Relaxed structures: Na3TaSe4

In Na3TaSe4, every Na atom was replaced by Li, K or Cs. Each began in the structure of Na3TaSe4, and the atoms and the lattice relaxed within its symmetry.

Na3TaSe4 (I-42m), relaxed in PBEsol (VASP):
{"group": "I-42m", "cell": {"a": 6.443, "c": 12.302}, "sites": [["Na", "2a", 0, 0, 0], ["Na", "4d", 0, 0.5, 0.25], ["Se", "8i", 0.2159, 0.2159, 0.611], ["Ta", "2b", 0, 0, 0.5]]}

Na3TaSe4 (I-42m), relaxed in GAM (VASP):
{"group": "I-42m", "cell": {"a": 6.577, "c": 12.488}, "sites": [["Na", "2a", 0, 0, 0], ["Na", "4d", 0, 0.5, 0.25], ["Se", "8i", 0.2124, 0.2124, 0.6103], ["Ta", "2b", 0, 0, 0.5]]}

Na3TaSe4 (I-42m), relaxed in HSEsol (VASP):
{"group": "I-42m", "cell": {"a": 6.421, "c": 12.296}, "sites": [["Na", "2a", 0, 0, 0], ["Na", "4d", 0, 0.5, 0.25], ["Se", "8i", 0.2151, 0.2151, 0.6106], ["Ta", "2b", 0, 0, 0.5]]}

Na3TaSe4 (I-42m), relaxed in LDA (SIESTA):
{"group": "I-42m", "cell": {"a": 6.328, "c": 12.06}, "sites": [["Na", "2a", 0, 0, 0], ["Na", "4d", 0, 0.5, 0.25], ["Se", "8i", 0.2185, 0.2185, 0.6122], ["Ta", "2b", 0, 0, 0.5]]}

Li3TaSe4 (I-42m), relaxed in r2SCAN (VASP):
{"group": "I-42m", "cell": {"a": 5.911, "c": 11.482}, "sites": [["Li", "2a", 0, 0, 0], ["Li", "4d", 0, 0.5, 0.25], ["Se", "8i", 0.2348, 0.2348, 0.6204], ["Ta", "2b", 0, 0, 0.5]]}

Li3TaSe4 (I-42m), relaxed in HSEsol (VASP):
{"group": "I-42m", "cell": {"a": 5.866, "c": 11.356}, "sites": [["Li", "2a", 0, 0, 0], ["Li", "4d", 0, 0.5, 0.25], ["Se", "8i", 0.2349, 0.2349, 0.6205], ["Ta", "2b", 0, 0, 0.5]]}

Li3TaSe4 (I-42m), relaxed in HSE06 (VASP):
{"group": "I-42m", "cell": {"a": 5.921, "c": 11.489}, "sites": [["Li", "2a", 0, 0, 0], ["Li", "4d", 0, 0.5, 0.25], ["Se", "8i", 0.2338, 0.2338, 0.62], ["Ta", "2b", 0, 0, 0.5]]}

Li3TaSe4 (I-42m), relaxed in LDA (SIESTA):
{"group": "I-42m", "cell": {"a": 5.802, "c": 11.211}, "sites": [["Li", "2a", 0, 0, 0], ["Li", "4d", 0, 0.5, 0.25], ["Se", "8i", 0.2375, 0.2375, 0.6218], ["Ta", "2b", 0, 0, 0.5]]}

K3TaSe4 (I-42m), unstable to distortion according to a learned potential, relaxed in r2SCAN (VASP):
{"group": "I-42m", "cell": {"a": 7.081, "c": 13.26}, "sites": [["K", "2a", 0, 0, 0], ["K", "4d", 0, 0.5, 0.25], ["Se", "8i", 0.1974, 0.1974, 0.6028], ["Ta", "2b", 0, 0, 0.5]]}

K3TaSe4 (I-42m), unstable to distortion according to a learned potential, relaxed in HSEsol (VASP):
{"group": "I-42m", "cell": {"a": 7.008, "c": 13.206}, "sites": [["K", "2a", 0, 0, 0], ["K", "4d", 0, 0.5, 0.25], ["Se", "8i", 0.1975, 0.1975, 0.6026], ["Ta", "2b", 0, 0, 0.5]]}

K3TaSe4 (I-42m), unstable to distortion according to a learned potential, relaxed in HSE06 (VASP):
{"group": "I-42m", "cell": {"a": 7.099, "c": 13.321}, "sites": [["K", "2a", 0, 0, 0], ["K", "4d", 0, 0.5, 0.25], ["Se", "8i", 0.1961, 0.1961, 0.6023], ["Ta", "2b", 0, 0, 0.5]]}

K3TaSe4 (I-42m), unstable to distortion according to a learned potential, relaxed in LDA (SIESTA):
{"group": "I-42m", "cell": {"a": 6.859, "c": 12.914}, "sites": [["K", "2a", 0, 0, 0], ["K", "4d", 0, 0.5, 0.25], ["Se", "8i", 0.202, 0.202, 0.6042], ["Ta", "2b", 0, 0, 0.5]]}

Cs3TaSe4 (I-42m), unstable to distortion according to a learned potential, relaxed in PBEsol (VASP):
{"group": "I-42m", "cell": {"a": 7.507, "c": 13.99}, "sites": [["Cs", "2a", 0, 0, 0], ["Cs", "4d", 0, 0.5, 0.25], ["Se", "8i", 0.186, 0.186, 0.5973], ["Ta", "2b", 0, 0, 0.5]]}

Cs3TaSe4 (I-42m), unstable to distortion according to a learned potential, relaxed in GAM (VASP):
{"group": "I-42m", "cell": {"a": 7.713, "c": 14.216}, "sites": [["Cs", "2a", 0, 0, 0], ["Cs", "4d", 0, 0.5, 0.25], ["Se", "8i", 0.1821, 0.1821, 0.5962], ["Ta", "2b", 0, 0, 0.5]]}

Cs3TaSe4 (I-42m), unstable to distortion according to a learned potential, relaxed in HSEsol (VASP):
{"group": "I-42m", "cell": {"a": 7.507, "c": 13.993}, "sites": [["Cs", "2a", 0, 0, 0], ["Cs", "4d", 0, 0.5, 0.25], ["Se", "8i", 0.1846, 0.1846, 0.5968], ["Ta", "2b", 0, 0, 0.5]]}

Cs3TaSe4 (I-42m), unstable to distortion according to a learned potential, relaxed in LDA (SIESTA):
{"group": "I-42m", "cell": {"a": 7.316, "c": 13.744}, "sites": [["Cs", "2a", 0, 0, 0], ["Cs", "4d", 0, 0.5, 0.25], ["Se", "8i", 0.1894, 0.1894, 0.598], ["Ta", "2b", 0, 0, 0.5]]}
